Relaxed structures: MnS

In MnS, one S atom in 16 was replaced by P, As or Se. All runs used one cell of 32 atoms, in which the atoms and the lattice relaxed.

MnS (Fm-3m), spin-polarized, not the ground state, relaxed in PBE (GPAW):
{"group": "Fm-3m", "cell": {"a": 5.105}, "sites": [["Mn", "4a", 0, 0, 0], ["S", "4b", 0, 0, 0.5]]}

P substituting for S in MnS (Fm-3m), 1 in 16, spin-polarized, not the ground state, relaxed in PBE (GPAW):
{"group": "Im-3m", "cell": {"a": 10.132}, "sites": [["Mn", "8c", 0.25, 0.25, 0.25], ["Mn", "12d", 0, 0.25, 0.5], ["Mn", "12e", 0, 0, 0.2432], ["P", "2a", 0, 0, 0], ["S", "6b", 0, 0, 0.5], ["S", "24h", 0, 0.2495, 0.2495]]}

As substituting for S in MnS (Fm-3m), 1 in 16, spin-polarized, not the ground state, relaxed in PBE (GPAW):
{"group": "Im-3m", "cell": {"a": 10.181}, "sites": [["As", "2a", 0, 0, 0], ["Mn", "8c", 0.25, 0.25, 0.25], ["Mn", "12d", 0, 0.25, 0.5], ["Mn", "12e", 0, 0, 0.2526], ["S", "6b", 0, 0, 0.5], ["S", "24h", 0, 0.2497, 0.2497]]}

Se substituting for S in MnS (Fm-3m), 1 in 16, spin-polarized, not the ground state, relaxed in PBE (GPAW):
{"group": "Im-3m", "cell": {"a": 10.242}, "sites": [["Mn", "8c", 0.25, 0.25, 0.25], ["Mn", "12d", 0, 0.25, 0.5], ["Mn", "12e", 0, 0, 0.2567], ["S", "6b", 0, 0, 0.5], ["S", "24h", 0, 0.2504, 0.2504], ["Se", "2a", 0, 0, 0]]}
